Relaxed structures: La2Pd3IrGe4

The amount of Zn in La2Pd3IrGe4 was varied, by putting it in place of one Ge atom (next to 2 Ir and 2 Pd) in cells of 20 and 10 atoms. In each cell the atoms and the lattice relaxed.

La2Pd3IrGe4 (P4mm), relaxed in PBE (VASP):
{"group": "P4mm", "cell": {"a": 4.419, "c": 10.071}, "sites": [["Ge", "1a", 0, 0, 0.1264], ["Ge", "1b", 0.5, 0.5, 0.8679], ["Ge", "2c", 0, 0.5, 0.5022], ["Ir", "1b", 0.5, 0.5, 0.6238], ["La", "1a", 0, 0, 0.7437], ["La", "1b", 0.5, 0.5, 0.2587], ["Pd", "1a", 0, 0, 0.3751], ["Pd", "2c", 0, 0.5, 0]]}

Zn substituting for Ge (next to 2 Ir and 2 Pd) in La2Pd3IrGe4 (P4mm), 12.5% Zn, relaxed in PBE (VASP):
20
Lattice="-4.3778 4.3896 0 -4.3778 -4.3896 0 4.3778 0 10.224" pbc="T T T"
Pd -4.378 -2.195 0.001
Pd -2.189 0 0.028
Pd -4.378 2.195 0.001
Ge -4.402 0 1.311
Ge 0.024 0 1.311
La -2.189 -2.185 2.624
La -2.189 2.185 2.624
Pd -4.376 0 3.802
Pd -0.002 0 3.802
Ge 0 -2.195 5.144
Ge -2.189 0 5.097
Ge 0 2.195 5.144
Zn 2.189 0 5.176
Ir -2.189 -2.131 6.412
Ir -2.189 2.131 6.412
La -4.38 0 7.613
La 0.002 0 7.613
Ge -2.189 -2.216 8.856
Ge -2.189 2.216 8.856
Pd -2.189 0 10.189

Zn substituting for Ge (next to 2 Ir and 2 Pd) in La2Pd3IrGe4 (P4mm), 25% Zn, relaxed in PBE (VASP):
10
Lattice="4.3722 0 0 0 4.4294 0 0 0 10.1417" pbc="T T T"
Pd 0 2.215 0.008
Ge 0 0 1.291
La 2.186 2.215 2.578
Pd 0 0 3.783
Zn 2.186 0 5.114
Ge 0 2.215 5.095
Ir 2.186 2.215 6.353
La 0 0 7.56
Ge 2.186 2.215 8.793
Pd 2.186 0 10.133
